Relaxed structures: SrTiSi2

Hydrostatic pressure was applied to SrTiSi2. The atoms and the lattice relaxed at each pressure.

SrTiSi2 (Pmc21), at 2 GPa, relaxed in PBEsol (VASP):
{"group": "Pmc2_1", "cell": {"a": 3.648, "b": 6.51, "c": 7.089}, "sites": [["Si", "2a", 0, 0.2782, 0.0097], ["Si", "2b", 0.5, 0.045, 0.959], ["Sr", "2b", 0.5, 0.3958, 0.3337], ["Ti", "2a", 0, 0.0663, 0.6975]]}

SrTiSi2 (Pmc21), at 4 GPa, relaxed in PBEsol (VASP):
{"group": "Pmc2_1", "cell": {"a": 3.635, "b": 6.349, "c": 7.064}, "sites": [["Si", "2a", 0, 0.2811, 0.0141], ["Si", "2b", 0.5, 0.0471, 0.9578], ["Sr", "2b", 0.5, 0.3989, 0.3327], ["Ti", "2a", 0, 0.0741, 0.6954]]}

SrTiSi2 (Pmc21), at 8 GPa, relaxed in PBEsol (VASP):
{"group": "Pmc2_1", "cell": {"a": 3.637, "b": 5.945, "c": 7.048}, "sites": [["Si", "2a", 0, 0.293, 0.0245], ["Si", "2b", 0.5, 0.0575, 0.9554], ["Sr", "2b", 0.5, 0.4018, 0.3306], ["Ti", "2a", 0, 0.0968, 0.6895]]}
